Magnetic moments of PdNi3Si6 (R-3m)

The starting structure is that of Ni3AuSi6 (R-3m), with Au replaced by Pd.

Method
VASP relaxed the atoms and the lattice in PBE, with PBE PAW potentials (Si, Ni_pv, Pd), a 520 eV cutoff, Gaussian smearing of 0.1 eV and 8×8×8 k-points along the computed cell's own vectors. The spins are collinear and spin–orbit coupling is left out, so no moment has an orbital part. An atom's moment is the part within a sphere round it, so the atoms' moments needn't add up to the cell's.

Computing times, on virtual CPUs of a shared Intel Xeon server
Method | k-points | Work | Runs | Total CPU time
PBE (VASP) | 8×8×8 | 1 cell of 10 atoms, relaxed | 7 | 6.7 h
A total includes any relaxation, mostly from another method's geometry, and further runs for band edges, spin states, other properties or references, whose cells and meshes can differ.

The PBE formation energy is against the pure elements, each relaxed by the same method, and has no fitted corrections. In a test on known compounds, such values lay typically 0.05 eV per atom from measured enthalpies, and over 0.18 in one case of ten. It doesn't show whether the crystal is stable against other compounds.

Results
Property | Method and value
Net spin moment of the 10-atom cell | PBE gives 0.00 μB
Formation energy | PBE gives −0.409 eV/atom
Volume | PBE gives 13.68 Å³ per atom

In PBE the state given has no atom with a moment of 0.1 μB or more, and no gap or one of under 0.1 eV. Its spins started with sizes of 1.5 μB on Ni. The crystal was first relaxed from a start with parallel spins, and two other patterns of signs were then tried at that geometry. Both ended with much the same moments as the first. An order that wasn't tried may lie lower. The relaxation kept the symmetry of the atoms and their starting spins. Any distortions of under 0.02 Å were then averaged out.

Structure
The crystal is trigonal (R-3m). Its 10-atom cell in JSON:
{"lattice_angstrom": [[-3.7273, 0.0, 0.0], [1.8637, -3.228, 0.0], [1.8637, 1.076, 11.3723]], "species": ["Si", "Si", "Si", "Si", "Si", "Si", "Ni", "Ni", "Ni", "Pd"], "fractional": [[0.5793, 0.2897, 0.869], [0.4207, 0.7103, 0.131], [0.8608, 0.4304, 0.2913], [0.1392, 0.5696, 0.7087], [0.2828, 0.1414, 0.4242], [0.7172, 0.8586, 0.5758], [0.0, 0.5, 0.5], [0.149, 0.0745, 0.2234], [0.851, 0.9255, 0.7766], [0.0, 0.0, 0.0]]}

Spin moments in μB, in the same order of atoms:
PBE: 0.00 0.00 0.00 0.00 0.00 0.00 0.00 0.00 0.00 0.00